Computed properties of LaZnGa (P4/nmm)

This crystal was modelled from LaZnAl (P4/nmm) by replacing Al by Ga.

We optimised the atoms and lattice with plane-wave r2SCAN in our DFT code, keeping the symmetry. For comparison we relaxed it with the hybrid HSE06 (our DFT code).

Computing times, on virtual CPUs of a shared AMD EPYC server
Method | k-points | One run
r2SCAN (our DFT code) | 8×8×5 | 38 s on 1 CPU
revTPSS (VASP) | 8×8×5 | not given
HISS (our DFT code) | 7×7×4 | 61 s on 4 CPUs
HSE06 (our DFT code) | 7×7×4 | 75 s on 4 CPUs
One run is the wall time to compute the 6-atom cell from scratch, at fixed geometry with those k-points, plus any analysis of its bands, orbitals and charges, which differs between methods.

The plasma energy is the unscreened one, from the bands' slopes on the Fermi surface, which was sampled on a fine grid of its own, and not on the k-mesh. It is not the plasmon's energy, which is shifted by transitions between bands. Among metals that have been measured, Drude fits to optical data mostly come within 10% of such values for simple and noble metals. They are up to about 40% lower for transition metals and their compounds, and lower still for strongly correlated ones. The mean over directions is a root mean square, and can be far from the value in any one direction: here the values in the basal plane and along c differ by a factor of up to 2.0. The resistivity is only the part that phonons cause in a perfect, ordered crystal, by the Boltzmann equation with harmonic phonons and no thermal expansion. In tests, half of 74 compounds measured 1.1 to 2 times r2SCAN's value, or 1.2 to 2.1 times PBEsol's, in part from their defects. A quarter measured more, carbides often several times as much, and a few about a third less than was computed. The mean over directions is the inverse of the mean conductivity, and is near a polycrystal's value. HSE06 tends to make a metal's bands too wide and its moments too large, so a GGA is often nearer to measurement.

Method | Formation energy (eV/atom) | Volume per atom (Å³) | Resistivity from phonons at 300 K (mean over directions), in μΩ cm | Drude plasma energy (mean over directions), in eV
r2SCAN | −0.491 | 23.66 | 38.1 | 3.40
HSE06 | −0.500 | 24.10 | n/a | n/a

It has no band gap in r2SCAN. It has none in HISS or HSE06 either. WC in the program GPAW has no result, as it didn't converge within the allowed steps. r2SCAN-L in the program VASP has no result, as it failed a test of convergence.

At 0 K, r2SCAN finds no imaginary vibration in a supercell of 108 atoms.

The crystal is tetragonal (P4/nmm). Its primitive cell in extended XYZ format, in Å:
6
Lattice="4.4587 0 0 0 4.4587 0 0 0 7.1404" pbc="T T T"
Ga 0 0 0
Ga 2.229 2.229 0
Zn 2.229 0 5.627
Zn 0 2.229 1.513
La 2.229 0 2.193
La 0 2.229 4.947